Relaxed structures: Sc2GaAlN4

The Sc and Ga atoms of Sc2GaAlN4 were arranged in different patterns on the sites that they share. All patterns used one cell of 16 atoms with 6 of these sites, and the atoms and the lattice relaxed.

Sc2GaAlN4 (P4mm), relaxed in PBEsol (VASP):
{"group": "P4mm", "cell": {"a": 3.095, "c": 8.48}, "sites": [["Al", "1a", 0, 0, 0.5044], ["Ga", "1b", 0.5, 0.5, 0.7436], ["N", "1a", 0, 0, 0.2629], ["N", "1a", 0, 0, 0.7353], ["N", "1b", 0.5, 0.5, 0.5098], ["N", "1b", 0.5, 0.5, 0.9946], ["Sc", "1a", 0, 0, 0.9896], ["Sc", "1b", 0.5, 0.5, 0.2597]]}
